Relaxed structures: NbSe2

A second layer was laid on a sheet of NbSe2, in different stackings. The atoms and the in-plane lattice relaxed, and the threefold axis kept the layers from sliding.

A sheet of NbSe2, relaxed in PBE+D3(BJ) (GPAW):
3
Lattice="3.4297 0 0 -1.7148 2.9702 0 0 0 16.3986" pbc="T T F"
Se 0 1.98 6.516
Nb 1.715 0.99 8.199
Se 0 1.98 9.882

A sheet of NbSe2, two layers, parallel, Se over Se, relaxed in PBE+D3(BJ) (GPAW):
6
Lattice="3.4235 0 0 -1.7118 2.9649 0 0 0 23.4129" pbc="T T F"
Se 0 0 6.651
Nb 0 1.977 8.346
Se 0 0 10.017
Se 0 0 13.396
Nb 0 1.977 15.067
Se 0 0 16.762

A sheet of NbSe2, two layers, turned 180°, Se over Nb, relaxed in PBE+D3(BJ) (GPAW):
6
Lattice="3.4226 0 0 -1.7113 2.9641 0 0 0 22.7129" pbc="T T F"
Se 0 0 6.504
Nb 0 1.976 8.194
Se 0 0 9.87
Se 0 1.976 12.842
Nb 0 0 14.519
Se 0 1.976 16.209

A sheet of NbSe2, two layers, turned 180°, Se over Se, relaxed in PBE+D3(BJ) (GPAW):
6
Lattice="3.4237 0 0 -1.7118 2.965 0 0 0 23.4129" pbc="T T F"
Se 0 0 6.648
Nb 0 1.977 8.341
Se 0 0 10.014
Se 0 0 13.399
Nb 1.712 0.988 15.071
Se 0 0 16.765

A sheet of NbSe2, two layers, turned 180°, Se over a hollow, relaxed in PBE+D3(BJ) (GPAW):
6
Lattice="3.4217 0 0 -1.7108 2.9632 0 0 0 22.7129" pbc="T T F"
Se 0 0 6.609
Nb 0 1.975 8.307
Se 0 0 9.975
Se 1.711 0.988 12.738
Nb 0 1.975 14.406
Se 1.711 0.988 16.104
